Relaxed structures from a DFT study of Na on Ga's site in GaAs (F-43m)

They can include metastable forms and reference structures, such as a clean host or a free molecule. Learned potentials proposed many of the starting structures, and made any amorphous part.

A periodic cell (As27Ga26Na, charge -2), relaxed in r2SCAN with forces of up to 0.13 eV/Å left:
54
Lattice="-8.502 0 8.502 0 8.502 8.502 -8.502 8.502 0" pbc="T T T"
Na -8.402 8.288 0.165
Ga -5.671 2.859 2.826
As -4.245 4.282 4.25
As -7.088 7.106 4.226
As -9.925 9.939 4.237
Ga -2.825 2.856 5.675
Ga -5.67 5.709 5.668
Ga -8.501 8.521 5.65
As -7.067 4.262 7.083
As -9.909 7.096 7.082
As -4.228 7.098 7.094
As -12.762 9.936 7.079
As -7.075 9.931 7.083
As -9.911 12.791 7.086
Ga -8.49 5.67 8.504
Ga -11.34 8.52 8.495
Ga -5.647 8.515 8.508
Ga -14.173 11.345 8.543
Ga -8.496 11.364 8.497
Ga -11.354 14.164 8.547
As -9.91 4.262 9.931
As -12.765 7.107 9.911
As -7.069 7.093 9.925
As -9.906 9.931 9.919
As -4.235 9.933 9.934
As -12.758 12.738 9.915
As -7.084 12.79 9.913
As -15.53 10.013 9.971
As -10.064 15.476 10.053
Ga -11.324 5.711 11.33
Ga -14.167 8.586 11.33
Ga -16.954 11.348 11.333
Ga -14.155 14.164 11.344
Ga -8.485 8.514 11.352
Ga -11.332 11.349 11.352
Ga -8.557 14.162 11.357
Ga -11.357 16.973 11.362
As -9.899 7.1 12.775
As -12.714 9.909 12.78
As -7.065 9.932 12.768
As -15.582 12.746 12.75
As -9.887 12.714 12.798
As -12.748 15.592 12.771
Ga -11.274 8.579 14.226
Ga -14.141 11.346 14.162
Ga -8.532 11.298 14.223
Ga -16.941 14.175 14.161
Ga -11.323 14.154 14.169
Ga -14.157 16.967 14.165
As -15.481 15.51 15.491
As -12.7 12.718 15.607
As -9.848 9.895 15.655
Ga -14.138 14.163 16.94
Ga -11.278 11.302 16.971

A periodic cell (As27Ga26Na, charge -2), relaxed in r2SCAN with forces of up to 0.14 eV/Å left:
54
Lattice="-8.502 0 8.502 0 8.502 8.502 -8.502 8.502 0" pbc="T T T"
Na -8.379 8.316 0.133
As -7.106 7.084 4.243
As -9.94 9.916 4.245
As -4.269 4.254 4.261
Ga -5.693 5.683 5.688
Ga -8.522 8.5 5.667
Ga -11.348 11.332 5.686
Ga -5.658 11.33 5.678
As -7.095 4.231 7.095
As -9.931 7.072 7.101
As -4.244 7.083 7.1
As -12.787 9.915 7.097
As -7.094 9.908 7.1
As -9.934 12.767 7.103
Ga -8.514 5.643 8.521
Ga -11.364 8.499 8.512
Ga -5.664 8.495 8.524
Ga -8.517 11.342 8.514
Ga -14.188 11.337 8.563
Ga -11.363 14.157 8.567
As -9.941 4.23 9.94
As -12.793 7.085 9.927
As -7.093 7.07 9.94
As -9.933 9.912 9.94
As -4.246 9.919 9.938
As -12.766 12.727 9.93
As -7.106 12.772 9.928
As -15.525 10.011 10.008
As -10.049 15.489 10.033
Ga -11.346 5.687 11.34
Ga -16.971 11.331 11.343
Ga -5.696 11.33 11.339
Ga -8.51 8.496 11.368
Ga -14.185 8.571 11.355
Ga -11.354 11.329 11.38
Ga -14.174 14.144 11.362
Ga -8.584 14.158 11.361
Ga -11.364 16.952 11.358
As -9.932 7.084 12.792
As -12.736 9.884 12.802
As -7.097 9.917 12.789
As -15.61 12.727 12.766
As -9.905 12.709 12.805
As -12.758 15.58 12.776
Ga -11.294 8.567 14.245
Ga -8.572 11.281 14.24
Ga -11.348 14.135 14.185
Ga -16.972 14.157 14.171
Ga -14.176 16.953 14.169
As -15.489 15.475 15.477
As -12.727 12.705 15.628
As -9.877 9.877 15.658
Ga -11.297 11.28 16.964
Ga -14.169 14.149 16.953

A periodic cell (As64Ga63Na, charge -2), relaxed in r2SCAN:
128
Lattice="-11.336 0 11.336 0 11.336 11.336 -11.336 11.336 0" pbc="T T T"
Na -11.269 11.246 0.055
As -4.251 4.254 4.249
As -7.09 7.094 4.245
As -9.928 9.925 4.226
As -12.754 12.751 4.231
Ga -11.34 11.336 5.649
Ga -5.671 5.676 5.665
Ga -8.517 8.519 5.653
Ga -14.161 14.162 5.656
As -7.087 4.254 7.085
As -9.915 7.086 7.083
As -4.249 7.091 7.086
As -12.754 9.918 7.082
As -7.084 9.915 7.085
As -15.588 12.758 7.083
As -9.921 12.751 7.08
As -12.758 15.588 7.085
Ga -8.512 5.662 8.513
Ga -11.339 8.498 8.499
Ga -5.656 8.517 8.515
Ga -14.174 11.334 8.498
Ga -8.498 11.339 8.499
Ga -17.015 14.162 8.51
Ga -11.334 14.172 8.497
Ga -14.159 17.018 8.512
As -9.917 4.234 9.921
As -12.749 7.078 9.922
As -7.081 7.085 9.916
As -15.589 9.918 9.918
As -9.917 9.918 9.918
As -4.229 9.921 9.927
As -7.078 12.748 9.923
As -18.439 12.752 9.917
As -12.754 12.754 9.917
As -15.586 15.589 9.913
As -9.919 15.59 9.919
As -12.749 18.442 9.922
Ga -11.332 5.648 11.339
Ga -14.172 8.497 11.332
Ga -8.498 8.497 11.338
Ga -17.022 11.336 11.331
Ga -11.336 11.335 11.335
Ga -5.649 11.332 11.342
Ga -14.174 14.173 11.338
Ga -8.498 14.171 11.332
Ga -17.004 16.999 11.342
Ga -11.337 17.02 11.335
Ga -5.654 16.987 11.333
Ga -19.829 14.179 11.385
Ga -14.183 19.825 11.391
As -18.445 9.925 12.743
As -9.926 18.446 12.745
As -12.751 4.234 12.754
As -15.588 7.086 12.757
As -9.917 7.08 12.755
As -12.754 9.918 12.754
As -7.081 9.916 12.756
As -4.232 12.75 12.756
As -21.177 12.85 12.83
As -15.591 12.751 12.751
As -9.917 12.754 12.754
As -18.398 15.601 12.753
As -12.752 15.59 12.752
As -7.086 15.587 12.758
As -15.608 18.391 12.755
As -12.858 21.168 12.847
Ga -14.159 5.662 14.159
Ga -17.018 8.519 14.154
Ga -11.333 8.497 14.173
Ga -14.172 11.34 14.174
Ga -8.498 11.333 14.174
Ga -19.837 11.395 14.17
Ga -22.623 14.178 14.177
Ga -17.007 14.166 14.179
Ga -11.339 14.172 14.174
Ga -5.659 14.16 14.159
Ga -19.834 16.993 14.173
Ga -14.172 17.002 14.18
Ga -8.517 17.021 14.154
Ga -17 19.827 14.175
Ga -11.398 19.828 14.179
Ga -14.187 22.619 14.186
As -12.755 7.085 15.59
As -15.586 9.915 15.587
As -9.915 9.915 15.59
As -18.395 12.742 15.611
As -12.748 12.748 15.594
As -7.083 12.757 15.589
As -21.255 15.6 15.607
As -15.581 15.575 15.594
As -9.913 15.588 15.586
As -18.419 18.412 15.588
As -12.746 18.388 15.618
As -15.608 21.248 15.614
Ga -14.156 8.517 17.016
Ga -16.992 11.34 17.015
Ga -11.329 11.331 17.023
Ga -19.829 14.166 16.999
Ga -14.167 14.164 17.019
Ga -8.512 14.16 17.013
Ga -22.665 16.997 17.002
Ga -17 16.994 17.007
Ga -11.338 16.989 17.016
Ga -19.832 19.827 17.007
Ga -14.17 19.824 17.004
Ga -17.002 22.665 17.003
As -12.745 9.921 18.443
As -15.587 12.739 18.42
As -9.916 12.749 18.44
As -18.414 15.575 18.425
As -12.741 15.587 18.42
As -21.253 18.39 18.398
As -15.58 18.409 18.427
As -18.391 21.248 18.397
Ga -16.989 14.164 19.84
Ga -19.827 17.001 19.834
Ga -14.165 16.988 19.841
Ga -22.618 19.823 19.823
Ga -17.002 19.824 19.836
Ga -19.818 22.619 19.817
Ga -14.146 11.39 19.862
Ga -11.383 14.152 19.855
As -21.153 21.161 21.143
As -12.772 12.784 21.236
As -15.587 15.586 21.265
As -18.387 18.386 21.26
Ga -14.152 14.152 22.624
Ga -19.825 19.825 22.609

A periodic cell (As27Ga26Na), relaxed in r2SCAN with forces of up to 0.16 eV/Å left:
54
Lattice="-8.502 0 8.502 0 8.502 8.502 -8.502 8.502 0" pbc="T T T"
Ga -5.712 2.976 2.825
Ga -2.939 0.201 2.939
Ga -8.571 5.699 2.968
As -4.271 4.337 4.274
As -7.111 7.148 4.285
As -9.935 10.009 4.32
Ga -5.612 0.236 5.624
Ga -2.821 2.983 5.718
Ga -11.319 5.664 5.725
Ga -5.707 5.726 5.703
Ga -8.53 8.549 5.702
Ga -8.561 2.777 5.792
As -7.104 4.263 7.108
As -9.925 7.116 7.117
As -4.288 7.149 7.11
As -12.717 10.022 7.127
As -7.111 9.985 7.109
As -9.897 12.905 7.139
Ga -11.244 2.763 8.494
Ga -14.056 5.683 8.482
Ga -8.519 5.673 8.524
Ga -11.333 8.548 8.518
Ga -5.706 8.549 8.528
Ga -8.518 11.415 8.52
Na -8.464 16.129 8.51
Ga -5.782 2.791 8.568
Ga -2.965 5.705 8.569
As -15.748 9.779 9.789
As -9.932 4.261 9.94
As -12.752 7.147 9.935
As -7.11 7.115 9.932
As -9.926 9.986 9.935
As -4.317 10.005 9.934
As -12.837 12.701 9.939
As -7.135 12.899 9.907
As -10.304 15.444 10.307
Ga -8.483 2.772 11.257
Ga -11.337 5.72 11.341
Ga -5.718 5.668 11.327
Ga -8.511 8.547 11.339
Ga -14.241 8.615 11.303
Ga -11.372 11.365 11.381
As -7.113 10.016 12.724
As -15.61 12.684 12.694
As -9.93 7.147 12.757
As -12.765 9.911 12.777
As -9.926 12.696 12.85
As -12.781 15.546 12.792
Ga -8.469 5.694 14.061
Ga -14.162 11.363 14.17
Ga -11.295 8.614 14.251
As -15.177 15.393 15.19
As -12.681 12.681 15.62
As -9.773 9.764 15.768

A periodic cell (As27Ga26Na, charge -1, net moment 1 μB), relaxed in r2SCAN with forces of up to 0.14 eV/Å left:
54
Lattice="-8.502 0 8.502 0 8.502 8.502 -8.502 8.502 0" pbc="T T T"
Ga -2.843 2.874 0.04
Ga -5.64 2.833 2.826
Ga -11.292 8.479 2.854
As -4.216 4.244 4.247
As -7.056 7.088 4.211
As -9.87 9.919 4.241
Ga -8.398 2.844 5.647
Ga -5.649 5.675 5.648
Ga -2.863 8.453 5.597
Ga -14.136 8.459 5.694
Ga -8.469 8.48 5.654
Ga -11.302 11.322 5.67
As -7.019 4.242 7.096
As -9.889 7.064 7.084
As -4.219 7.051 7.088
As -12.733 9.91 7.095
As -7.052 9.902 7.081
As -9.882 12.741 7.081
Ga -8.477 5.642 8.498
Ga -11.322 8.48 8.503
Ga -5.632 8.489 8.499
Ga -8.466 11.329 8.507
Ga -11.309 14.134 8.533
Ga -14.181 11.281 8.569
As -15.694 9.846 9.784
As -9.885 4.239 9.946
As -12.775 7.092 9.909
As -7.05 7.06 9.919
As -9.889 9.898 9.917
As -4.214 9.895 9.938
As -12.735 12.709 9.919
As -7.056 12.763 9.914
As -9.944 15.522 9.96
Ga -14.252 8.578 11.225
Ga -11.328 5.683 11.309
Ga -8.472 8.487 11.339
Ga -16.898 11.292 11.29
Ga -14.133 14.142 11.34
Ga -8.491 14.182 11.311
Ga -11.313 11.311 11.355
As -9.884 7.046 12.747
As -12.797 9.862 12.679
As -15.557 12.718 12.741
As -9.851 12.742 12.727
As -7.019 9.885 12.751
As -12.711 15.55 12.767
Ga -14.119 11.32 14.157
Ga -11.301 14.117 14.181
Ga -16.923 14.155 14.17
As -10.455 10.47 15.007
As -12.782 12.776 15.629
As -15.597 15.599 15.569
Na -9.039 8.786 16.552
Ga -14.209 14.223 16.958

A periodic cell (As27Ga26Na, charge -1, net moment 1 μB), relaxed in HSE06:
54
Lattice="-8.502 0 8.502 0 8.502 8.502 -8.502 8.502 0" pbc="T T T"
Ga -5.681 2.882 2.82
Ga -2.879 0.125 2.867
Ga -8.482 5.613 2.926
As -4.25 4.294 4.237
As -7.077 7.128 4.238
As -9.894 9.982 4.253
Ga -5.651 0.024 5.641
Ga -2.833 2.884 5.669
Ga -11.322 5.67 5.663
Ga -5.68 5.693 5.666
Ga -8.508 8.522 5.661
As -7.085 4.25 7.075
As -9.915 7.103 7.081
As -4.251 7.128 7.065
As -12.754 9.949 7.07
As -7.086 9.954 7.074
As -9.896 12.808 7.071
Ga -2.935 5.617 8.469
Ga -8.503 5.667 8.493
Ga -11.347 8.522 8.488
Ga -5.675 8.522 8.496
Ga -14.243 11.279 8.525
Ga -8.509 11.367 8.497
Na -8.679 16.498 8.691
As -15.68 9.871 9.84
As -9.923 4.262 9.914
As -12.771 7.12 9.908
As -7.09 7.102 9.907
As -9.917 9.936 9.908
As -4.264 9.98 9.882
As -12.814 12.695 9.899
As -7.082 12.809 9.886
As -10.305 15.255 10.296
Ga -11.328 5.717 11.314
Ga -5.671 5.673 11.313
Ga -8.497 8.522 11.337
Ga -14.208 8.611 11.278
Ga -16.94 11.332 11.271
Ga -11.344 11.344 11.338
As -12.75 9.914 12.746
As -7.078 9.949 12.746
As -15.587 12.745 12.712
As -12.743 15.595 12.736
As -9.918 7.119 12.758
As -9.905 12.692 12.811
Ga -8.441 5.696 14.12
Ga -14.152 11.36 14.143
Ga -11.285 8.609 14.2
Ga -8.537 11.273 14.239
As -15.482 15.547 15.469
As -12.719 12.742 15.581
As -9.842 9.858 15.678
Ga -11.276 11.326 16.929
Ga -14.133 14.197 16.931

A periodic cell (As27Ga26Na, charge -2), relaxed in HSE06:
54
Lattice="-8.502 0 8.502 0 8.502 8.502 -8.502 8.502 0" pbc="T T T"
As -4.253 4.269 4.25
As -7.091 7.094 4.227
As -9.926 9.926 4.237
Ga -2.828 2.845 5.672
Ga -5.678 5.694 5.671
Ga -8.507 8.507 5.651
As -7.08 4.245 7.079
As -9.92 7.085 7.083
As -4.232 7.091 7.089
As -12.765 9.927 7.077
As -7.086 9.919 7.086
As -9.917 12.779 7.088
Ga -8.501 5.656 8.501
Ga -11.351 8.507 8.496
Ga -5.654 8.505 8.506
Ga -14.177 11.334 8.545
Ga -8.503 11.354 8.501
Na -8.486 16.927 8.521
Ga -11.343 14.17 8.555
As -9.922 4.246 9.923
As -12.773 7.094 9.913
As -7.083 7.084 9.922
As -9.916 9.919 9.918
As -4.239 9.926 9.927
As -12.76 12.741 9.911
As -7.089 12.781 9.915
As -15.544 9.991 9.959
As -10.013 15.518 10.004
Ga -11.331 5.694 11.328
Ga -14.185 8.57 11.319
Ga -16.959 11.334 11.327
Ga -11.344 11.338 11.348
Ga -5.678 11.347 11.326
Ga -14.167 14.155 11.341
Ga -8.56 14.173 11.336
Ga -11.347 16.96 11.344
Ga -8.498 8.506 11.352
As -15.597 12.742 12.748
As -9.914 7.091 12.774
As -12.748 9.903 12.758
As -7.077 9.927 12.767
As -9.906 12.739 12.764
As -12.752 15.587 12.755
Ga -11.315 8.567 14.192
Ga -14.159 11.338 14.161
Ga -8.55 11.325 14.184
Ga -16.95 14.173 14.168
Ga -11.339 14.154 14.166
Ga -14.162 16.961 14.16
As -15.5 15.521 15.498
As -9.945 9.97 15.562
As -12.74 12.739 15.599
Ga -14.166 14.172 16.946
Ga -11.322 11.326 16.958

A periodic cell (As27Ga26Na, charge -1, net moment 1 μB), relaxed in HSE06:
54
Lattice="-8.502 0 8.502 0 8.502 8.502 -8.502 8.502 0" pbc="T T T"
Ga -5.685 2.887 2.829
Ga -2.866 0.038 2.861
Ga -8.571 5.692 2.886
As -7.1 7.122 4.242
As -4.26 4.294 4.259
As -9.934 9.958 4.253
Ga -5.64 0.139 5.639
Ga -2.83 2.887 5.682
Ga -11.345 5.673 5.69
Ga -5.688 5.719 5.68
Ga -8.519 8.527 5.664
As -7.087 4.267 7.087
As -9.924 7.106 7.097
As -4.247 7.119 7.095
As -7.093 9.946 7.091
As -12.755 9.991 7.122
As -9.929 12.819 7.114
Na -8.311 16.45 8.359
Ga -14.079 5.627 8.53
Ga -8.512 5.665 8.51
Ga -11.341 8.53 8.504
Ga -5.668 8.525 8.514
Ga -8.508 11.372 8.504
Ga -2.891 5.692 8.565
Ga -14.243 11.333 8.579
As -15.673 9.861 9.831
As -9.933 4.255 9.933
As -12.764 7.135 9.935
As -7.097 7.105 9.923
As -9.931 9.962 9.932
As -4.258 9.958 9.931
As -12.8 12.744 9.928
As -7.115 12.816 9.927
As -10.061 15.532 10.054
Ga -11.337 5.704 11.335
Ga -5.689 5.676 11.345
Ga -8.505 8.528 11.34
Ga -14.224 8.616 11.31
Ga -16.975 11.284 11.268
Ga -11.362 11.371 11.367
As -15.613 12.702 12.699
As -9.934 7.135 12.764
As -12.757 9.92 12.767
As -7.122 9.988 12.754
As -9.921 12.742 12.806
As -12.774 15.602 12.777
Ga -8.527 5.631 14.079
Ga -11.303 8.612 14.232
Ga -14.164 11.358 14.167
Ga -8.58 11.323 14.252
As -15.199 15.262 15.201
As -12.694 12.698 15.618
As -9.816 9.838 15.69
Ga -11.261 11.274 16.974

A periodic cell (As27Ga26Na), relaxed in HSE06:
54
Lattice="-8.502 0 8.502 0 8.502 8.502 -8.502 8.502 0" pbc="T T T"
Ga -2.838 0.512 2.824
Ga -5.739 3.024 2.798
Ga -8.575 5.645 3.041
As -4.249 4.343 4.242
As -7.092 7.148 4.264
As -9.842 10.107 4.353
Ga -5.499 0.125 5.497
Ga -2.805 3.028 5.731
Ga -11.252 5.568 5.691
Ga -5.694 5.7 5.683
Ga -8.509 8.527 5.694
As -12.676 9.963 7.043
As -7.082 4.224 7.077
As -9.904 7.074 7.079
As -4.273 7.149 7.079
As -7.106 9.996 7.092
As -9.88 12.962 7.163
Ga -14.106 5.745 8.409
Ga -8.503 5.633 8.496
Ga -11.317 8.506 8.483
Ga -5.708 8.528 8.493
Ga -14.312 11.156 8.48
Ga -8.525 11.413 8.513
Ga -3.055 5.646 8.569
Na -8.738 16.085 8.691
As -15.792 9.727 9.768
As -4.366 10.105 9.83
As -9.928 4.248 9.92
As -12.757 7.138 9.908
As -7.083 7.076 9.896
As -9.906 9.942 9.901
As -12.862 12.561 9.863
As -7.17 12.956 9.873
As -10.63 15.311 10.628
Ga -5.696 5.569 11.241
Ga -16.91 11.313 11.232
Ga -11.317 5.73 11.309
Ga -8.488 8.505 11.31
Ga -14.234 8.607 11.262
Ga -11.352 11.303 11.349
As -12.484 15.383 12.476
As -7.046 9.959 12.671
As -15.591 12.728 12.715
As -9.916 7.14 12.75
As -12.764 9.885 12.755
As -9.868 12.567 12.856
Ga -8.412 5.751 14.095
Ga -14.151 11.35 14.141
Ga -11.273 8.611 14.224
Ga -8.485 11.162 14.299
As -15.314 15.624 15.31
As -12.725 12.726 15.584
As -9.776 9.738 15.774
Ga -11.24 11.314 16.901

A periodic cell (As27Ga26Na, charge -1, net moment 1 μB), relaxed in DD-RSH-CAM:
54
Lattice="-8.502 0 8.502 0 8.502 8.502 -8.502 8.502 0" pbc="T T T"
Ga -5.682 2.885 2.817
Ga -2.876 0.133 2.864
Ga -8.481 5.616 2.926
As -4.25 4.294 4.237
As -7.073 7.131 4.235
As -9.891 9.986 4.254
Ga -5.651 0.033 5.642
Ga -2.83 2.887 5.67
Ga -11.322 5.67 5.66
Ga -5.679 5.695 5.666
Ga -8.508 8.521 5.661
As -7.084 4.25 7.074
As -9.916 7.102 7.081
As -4.249 7.132 7.061
As -12.752 9.954 7.072
As -7.085 9.955 7.073
As -9.894 12.812 7.072
Ga -2.934 5.621 8.467
Ga -8.503 5.665 8.493
Ga -11.347 8.522 8.489
Ga -5.675 8.521 8.495
Ga -14.251 11.271 8.526
Ga -8.509 11.367 8.497
Na -8.684 16.475 8.696
As -15.701 9.851 9.821
As -9.924 4.261 9.915
As -12.774 7.123 9.911
As -7.09 7.101 9.908
As -9.918 9.937 9.909
As -4.265 9.985 9.878
As -12.817 12.692 9.893
As -7.084 12.812 9.884
As -10.308 15.253 10.3
Ga -11.328 5.718 11.314
Ga -5.667 5.673 11.313
Ga -8.498 8.522 11.337
Ga -14.215 8.616 11.272
Ga -16.938 11.328 11.264
Ga -11.345 11.347 11.339
As -12.749 9.909 12.745
As -7.08 9.954 12.744
As -15.588 12.746 12.71
As -12.743 15.602 12.736
As -9.922 7.122 12.76
As -9.9 12.689 12.814
Ga -8.444 5.699 14.12
Ga -14.15 11.36 14.142
Ga -11.278 8.614 14.208
Ga -8.538 11.265 14.248
As -15.486 15.555 15.472
As -12.717 12.742 15.582
As -9.822 9.839 15.699
Ga -11.268 11.321 16.927
Ga -14.134 14.2 16.934

A periodic cell (As27Ga26Na, charge -2), relaxed in DD-RSH-CAM:
54
Lattice="-8.502 0 8.502 0 8.502 8.502 -8.502 8.502 0" pbc="T T T"
As -4.251 4.266 4.248
As -7.09 7.095 4.225
As -9.926 9.93 4.232
Ga -8.507 8.508 5.65
Ga -5.676 5.694 5.67
Ga -11.329 11.344 5.674
As -7.077 4.245 7.077
As -9.92 7.084 7.083
As -4.23 7.092 7.086
As -12.769 9.93 7.078
As -7.083 9.922 7.083
As -9.917 12.782 7.087
Ga -8.502 5.651 8.502
Ga -11.352 8.507 8.497
Ga -5.651 8.506 8.507
Ga -14.185 11.329 8.545
Ga -8.503 11.353 8.501
Na -8.485 16.919 8.522
Ga -11.339 14.174 8.553
As -9.928 4.244 9.927
As -12.777 7.095 9.914
As -7.082 7.083 9.922
As -9.92 9.922 9.922
As -4.236 9.931 9.926
As -15.558 9.977 9.947
As -12.76 12.741 9.904
As -7.088 12.784 9.914
As -10.003 15.529 9.995
Ga -11.331 5.696 11.328
Ga -14.19 8.569 11.314
Ga -16.959 11.329 11.319
Ga -5.68 11.345 11.326
Ga -14.164 14.153 11.343
Ga -8.558 14.177 11.334
Ga -11.343 16.964 11.34
Ga -8.498 8.505 11.353
Ga -11.347 11.341 11.351
As -15.603 12.742 12.747
As -9.916 7.093 12.776
As -12.748 9.896 12.758
As -7.079 9.93 12.77
As -9.899 12.739 12.765
As -12.752 15.592 12.755
Ga -11.309 8.567 14.198
Ga -14.155 11.341 14.158
Ga -8.549 11.319 14.193
Ga -16.952 14.177 14.17
Ga -11.341 14.151 14.164
Ga -14.166 16.964 14.164
As -15.51 15.53 15.506
As -9.931 9.954 15.576
As -12.74 12.738 15.606
Ga -14.17 14.176 16.947
Ga -11.314 11.32 16.957

A periodic cell (As27Ga26Na, charge -1, net moment 1 μB), relaxed in DD-RSH-CAM:
54
Lattice="-8.502 0 8.502 0 8.502 8.502 -8.502 8.502 0" pbc="T T T"
Ga -5.687 2.889 2.828
Ga -2.865 0.048 2.859
Ga -8.568 5.695 2.886
As -7.095 7.127 4.239
As -4.26 4.294 4.259
As -9.931 9.962 4.255
Ga -5.644 0.148 5.643
Ga -2.829 2.89 5.685
Ga -11.35 5.675 5.689
Ga -5.688 5.72 5.679
Ga -8.518 8.526 5.664
As -7.086 4.265 7.085
As -9.924 7.105 7.097
As -4.245 7.123 7.089
As -7.092 9.947 7.09
As -12.754 9.995 7.127
As -9.927 12.823 7.115
Na -8.308 16.425 8.356
Ga -14.077 5.63 8.532
Ga -8.512 5.663 8.51
Ga -11.342 8.529 8.505
Ga -5.668 8.524 8.513
Ga -8.508 11.372 8.504
Ga -2.892 5.694 8.561
Ga -14.251 11.328 8.582
As -15.693 9.841 9.809
As -9.935 4.255 9.934
As -12.767 7.14 9.939
As -7.097 7.103 9.923
As -9.931 9.962 9.933
As -4.261 9.963 9.927
As -12.802 12.744 9.927
As -7.117 12.82 9.925
As -10.058 15.537 10.051
Ga -11.337 5.706 11.336
Ga -8.506 8.527 11.34
Ga -14.231 8.624 11.302
Ga -16.974 11.276 11.259
Ga -5.689 5.678 11.35
Ga -11.363 11.371 11.369
As -15.618 12.698 12.696
As -9.939 7.139 12.767
As -12.757 9.917 12.768
As -7.126 9.992 12.753
As -9.92 12.743 12.809
As -12.774 15.613 12.777
Ga -8.53 5.634 14.077
Ga -11.295 8.62 14.24
Ga -14.163 11.361 14.167
Ga -8.584 11.316 14.26
As -15.196 15.26 15.198
As -12.69 12.694 15.623
As -9.793 9.818 15.711
Ga -11.251 11.265 16.973

A periodic cell (As27Ga26Na), relaxed in DD-RSH-CAM:
54
Lattice="-8.502 0 8.502 0 8.502 8.502 -8.502 8.502 0" pbc="T T T"
Ga -2.84 0.501 2.825
Ga -5.742 3.034 2.791
Ga -8.576 5.652 3.041
As -4.253 4.343 4.245
As -7.085 7.151 4.261
As -9.846 10.106 4.356
Ga -5.485 0.123 5.485
Ga -2.798 3.039 5.736
Ga -11.256 5.576 5.693
Ga -5.695 5.703 5.686
Ga -8.508 8.527 5.693
As -12.675 9.972 7.038
As -7.079 4.214 7.076
As -9.907 7.08 7.081
As -4.269 7.154 7.075
As -7.105 9.995 7.092
As -9.872 12.972 7.171
Ga -14.104 5.754 8.412
Ga -8.498 5.635 8.491
Ga -11.32 8.514 8.483
Ga -5.706 8.528 8.493
Ga -14.323 11.14 8.486
Ga -8.523 11.413 8.513
Ga -3.056 5.65 8.572
Na -8.745 16.017 8.669
As -15.819 9.698 9.751
As -4.366 10.106 9.83
As -9.922 4.252 9.918
As -12.754 7.144 9.914
As -7.086 7.08 9.899
As -9.905 9.942 9.902
As -12.869 12.555 9.865
As -7.175 12.966 9.866
As -10.608 15.314 10.607
Ga -5.695 5.578 11.247
Ga -16.913 11.301 11.223
Ga -11.317 5.729 11.311
Ga -8.485 8.515 11.314
Ga -14.242 8.615 11.254
Ga -11.354 11.301 11.352
As -12.502 15.41 12.497
As -9.919 7.146 12.748
As -7.039 9.968 12.674
As -15.595 12.722 12.711
As -12.766 9.878 12.755
As -9.868 12.565 12.861
Ga -8.413 5.755 14.091
Ga -14.15 11.348 14.141
Ga -11.266 8.619 14.229
Ga -8.491 11.152 14.308
As -15.309 15.629 15.304
As -12.724 12.723 15.59
As -9.764 9.716 15.796
Ga -11.231 11.308 16.904
